Relaxed structures: Ta2Mo

One point defect at a time was put into Ta2Mo: Mo vacancy; Ta-on-Mo antisite; C interstitial. The perfect cell has 36 atoms. Its lattice was held, and the atoms relaxed.

A neutral Mo vacancy in Ta2Mo (P-3m1), 36-atom cell, relaxed in r2SCAN:
{"group": "P31m", "cell": {"a": 7.967, "c": 11.193}, "sites": [["Mo", "1a", 0, 0, 0.836], ["Mo", "2b", "1/3", "2/3", 0.3354], ["Mo", "2b", "1/3", "2/3", 0.8357], ["Mo", "3c", 0, 0.3323, 0.6629], ["Mo", "3c", 0, 0.3361, 0.1635], ["Ta", "1a", 0, 0, 0.0935], ["Ta", "1a", 0, 0, 0.5841], ["Ta", "2b", "1/3", "2/3", 0.0887], ["Ta", "2b", "1/3", "2/3", 0.5852], ["Ta", "3c", 0, 0.3301, 0.4082], ["Ta", "3c", 0, 0.3334, 0.9131], ["Ta", "3c", 0, 0.6639, 0.5014], ["Ta", "3c", 0, 0.6673, 0.7506], ["Ta", "3c", 0, 0.6686, 0.0016], ["Ta", "3c", 0, 0.6719, 0.2525]]}

A neutral Mo vacancy in Ta2Mo (P-3m1), 36-atom cell, relaxed in PBEsol:
{"group": "P31m", "cell": {"a": 7.912, "c": 11.117}, "sites": [["Mo", "1a", 0, 0, 0.8351], ["Mo", "2b", "1/3", "2/3", 0.3346], ["Mo", "2b", "1/3", "2/3", 0.835], ["Mo", "3c", 0, 0.3326, 0.6638], ["Mo", "3c", 0, 0.3358, 0.1643], ["Ta", "1a", 0, 0, 0.0931], ["Ta", "1a", 0, 0, 0.583], ["Ta", "2b", "1/3", "2/3", 0.0883], ["Ta", "2b", "1/3", "2/3", 0.5847], ["Ta", "3c", 0, 0.3306, 0.4093], ["Ta", "3c", 0, 0.3332, 0.9136], ["Ta", "3c", 0, 0.6648, 0.5009], ["Ta", "3c", 0, 0.6676, 0.7503], ["Ta", "3c", 0, 0.6685, 0.0016], ["Ta", "3c", 0, 0.6718, 0.2524]]}

A neutral Ta-on-Mo antisite in Ta2Mo (P-3m1), 36-atom cell, relaxed in r2SCAN:
{"group": "P31m", "cell": {"a": 7.967, "c": 11.193}, "sites": [["Mo", "1a", 0, 0, 0.8361], ["Mo", "2b", "1/3", "2/3", 0.3352], ["Mo", "2b", "1/3", "2/3", 0.8362], ["Mo", "3c", 0, 0.3306, 0.1645], ["Mo", "3c", 0, 0.3349, 0.665], ["Ta", "1a", 0, 0, 0.0838], ["Ta", "1a", 0, 0, 0.3392], ["Ta", "1a", 0, 0, 0.5923], ["Ta", "2b", "1/3", "2/3", 0.0868], ["Ta", "2b", "1/3", "2/3", 0.5879], ["Ta", "3c", 0, 0.3339, 0.9126], ["Ta", "3c", 0, 0.339, 0.4141], ["Ta", "3c", 0, 0.6628, 0.2482], ["Ta", "3c", 0, 0.6662, 0.9994], ["Ta", "3c", 0, 0.6662, 0.75], ["Ta", "3c", 0, 0.6715, 0.4983]]}

A neutral Ta-on-Mo antisite in Ta2Mo (P-3m1), 36-atom cell, relaxed in PBEsol:
{"group": "P31m", "cell": {"a": 7.912, "c": 11.117}, "sites": [["Mo", "1a", 0, 0, 0.8351], ["Mo", "2b", "1/3", "2/3", 0.3345], ["Mo", "2b", "1/3", "2/3", 0.8353], ["Mo", "3c", 0, 0.3311, 0.1652], ["Mo", "3c", 0, 0.3346, 0.6655], ["Ta", "1a", 0, 0, 0.0835], ["Ta", "1a", 0, 0, 0.3375], ["Ta", "1a", 0, 0, 0.591], ["Ta", "2b", "1/3", "2/3", 0.0862], ["Ta", "2b", "1/3", "2/3", 0.5873], ["Ta", "3c", 0, 0.3338, 0.9131], ["Ta", "3c", 0, 0.3383, 0.4144], ["Ta", "3c", 0, 0.663, 0.2485], ["Ta", "3c", 0, 0.6662, 0.9996], ["Ta", "3c", 0, 0.6664, 0.7501], ["Ta", "3c", 0, 0.6702, 0.4989]]}

A neutral C interstitial in Ta2Mo (P-3m1), 36-atom cell, relaxed in r2SCAN:
{"group": "C2/m", "cell": {"a": 7.967, "b": 13.799, "c": 11.193, "beta": 90.0}, "sites": [["C", "2a", 0, 0, 0], ["Mo", "4i", 0.1592, 0, 0.839], ["Mo", "4i", 0.1718, 0, 0.3434], ["Mo", "8j", 0.1587, 0.329, 0.833], ["Mo", "8j", 0.171, 0.3339, 0.336], ["Ta", "2b", 0, 0.5, 0], ["Ta", "2d", 0, 0.5, 0.5], ["Ta", "4g", 0, 0.1585, 0], ["Ta", "4h", 0, 0.1666, 0.5], ["Ta", "4i", 0.0099, 0.5, 0.2543], ["Ta", "4i", 0.1656, 0, 0.5857], ["Ta", "4i", 0.2032, 0, 0.1085], ["Ta", "8j", 0.0049, 0.1669, 0.2515], ["Ta", "8j", 0.1644, 0.3322, 0.5863], ["Ta", "8j", 0.1669, 0.3333, 0.0862]]}

A neutral C interstitial in Ta2Mo (P-3m1), 36-atom cell, relaxed in PBEsol:
{"group": "C2/m", "cell": {"a": 7.912, "b": 13.704, "c": 11.117, "beta": 90.0}, "sites": [["C", "2a", 0, 0, 0], ["Mo", "4i", 0.1587, 0, 0.8388], ["Mo", "4i", 0.1713, 0, 0.3429], ["Mo", "8j", 0.1584, 0.3288, 0.8327], ["Mo", "8j", 0.1709, 0.3338, 0.3351], ["Ta", "2b", 0, 0.5, 0], ["Ta", "2d", 0, 0.5, 0.5], ["Ta", "4g", 0, 0.1591, 0], ["Ta", "4h", 0, 0.1666, 0.5], ["Ta", "4i", 0.0099, 0.5, 0.2543], ["Ta", "4i", 0.1656, 0, 0.5856], ["Ta", "4i", 0.2036, 0, 0.1084], ["Ta", "8j", 0.005, 0.1668, 0.2515], ["Ta", "8j", 0.1644, 0.3323, 0.586], ["Ta", "8j", 0.1672, 0.3334, 0.0858]]}
